Computed properties of BiTaSe4 (Cmmm)

The starting structure is that of NbO2 (P4_2/mnm), with Nb replaced by equal parts of Bi and Ta and O replaced by Se in one ordered arrangement.

PBEsol: plane-wave DFT (GPAW), gave the structure
MACE-MPA-0: machine-learned potential, relaxed for itself

Computing times, on virtual CPUs of a shared Intel Xeon (Granite Rapids) server
Method | k-points | One run
PBEsol (GPAW) | 6×6×9 | 3.5 min on 2 CPUs
r2SCAN+SOC (our DFT code) | 6×6×9 | not given
MACE-MPA-0 | n/a | under 1 s on 1 CPU
One run is the wall time to compute the 6-atom cell from scratch, at fixed geometry with those k-points, plus any analysis of its bands, orbitals and charges, which differs between methods.

A machine-learned potential finds that this structure, once disturbed, distorts and gains at least 129 meV per atom. The density of states is a broadened average over interpolated bands, and can be 20% or more from the value at the Fermi level itself.

The crystal is orthorhombic, Cmmm (No. 65), with a = 9.265 Å, b = 9.358 Å, c = 3.807 Å. Its sites are Se 4i (0, 0.316, 0), 4h (0.226, 0, 1/2); Ta 2c (0, 1/2, 1/2); Bi 2a (0, 0, 0).

At 0 K, PBEsol in our DFT code finds it unstable, with imaginary vibration at the zone centre (down to 80i cm⁻¹).

Method | Formation energy (eV/atom) | Volume per atom (Å³) | Density of states at E_F (states/eV per atom) | Highest phonon at Γ (cm⁻¹)
PBEsol | −0.324 | 27.51 | 0.23 | n/a
MACE-MPA-0 | −0.383 | 28.43 | n/a | 216

It has no band gap in PBEsol, and the states at the Fermi level are mainly Se p and Ta d.